Relaxed structures: Li2Te

A uniaxial stress strained Li2Te along [111]. Positive strain is tensile. The atoms and the rest of the lattice relaxed, so that the only stress is the imposed one.

Li2Te (Fm-3m), relaxed in PBE+D3 (ABINIT) (doubtful):
{"group": "Fm-3m", "cell": {"a": 5.892}, "sites": [["Li", "8c", 0.25, 0.25, 0.25], ["Te", "4a", 0, 0, 0]]}

Li2Te (Fm-3m), relaxed in vdW-DF (SIESTA):
{"group": "Fm-3m", "cell": {"a": 6.655}, "sites": [["Li", "8c", 0.25, 0.25, 0.25], ["Te", "4a", 0, 0, 0]]}

Li2Te (Fm-3m), -1.2% uniaxial strain along [111], relaxed in PBE+D3 (ABINIT) (doubtful):
{"group": "R-3m", "cell": {"a": 4.181, "c": 10.083}, "sites": [["Li", "6c", 0, 0, 0.252], ["Te", "3a", 0, 0, 0]]}

Li2Te (Fm-3m), -1.2% uniaxial strain along [111], relaxed in vdW-DF (SIESTA):
{"group": "R-3m", "cell": {"a": 4.716, "c": 11.387}, "sites": [["Li", "6c", 0, 0, 0.2508], ["Te", "3a", 0, 0, 0]]}

Li2Te (Fm-3m), +1.2% uniaxial strain along [111], relaxed in PBE+D3 (ABINIT) (doubtful):
{"group": "R-3m", "cell": {"a": 4.152, "c": 10.328}, "sites": [["Li", "6c", 0, 0, 0.2482], ["Te", "3a", 0, 0, 0]]}

Li2Te (Fm-3m), +1.2% uniaxial strain along [111], relaxed in vdW-DF (SIESTA):
{"group": "R-3m", "cell": {"a": 4.694, "c": 11.664}, "sites": [["Li", "6c", 0, 0, 0.2493], ["Te", "3a", 0, 0, 0]]}

Li2Te (Fm-3m), +2.4% uniaxial strain along [111], relaxed in PBE+D3 (ABINIT) (doubtful):
{"group": "R-3m", "cell": {"a": 4.139, "c": 10.45}, "sites": [["Li", "6c", 0, 0, 0.2465], ["Te", "3a", 0, 0, 0]]}

Li2Te (Fm-3m), +2.4% uniaxial strain along [111], relaxed in vdW-DF (SIESTA):
{"group": "R-3m", "cell": {"a": 4.686, "c": 11.802}, "sites": [["Li", "6c", 0, 0, 0.2486], ["Te", "3a", 0, 0, 0]]}

Li2Te (Fm-3m), +2.4% uniaxial strain along [111], other dimensions held, relaxed in PBE+D3 (ABINIT) (doubtful):
{"group": "R-3m", "cell": {"a": 4.166, "c": 10.45}, "sites": [["Li", "6c", 0, 0, 0.2473], ["Te", "3a", 0, 0, 0]]}

Li2Te (Fm-3m), +2.4% uniaxial strain along [111], other dimensions held, relaxed in vdW-DF (SIESTA):
{"group": "R-3m", "cell": {"a": 4.705, "c": 11.802}, "sites": [["Li", "6c", 0, 0, 0.2488], ["Te", "3a", 0, 0, 0]]}
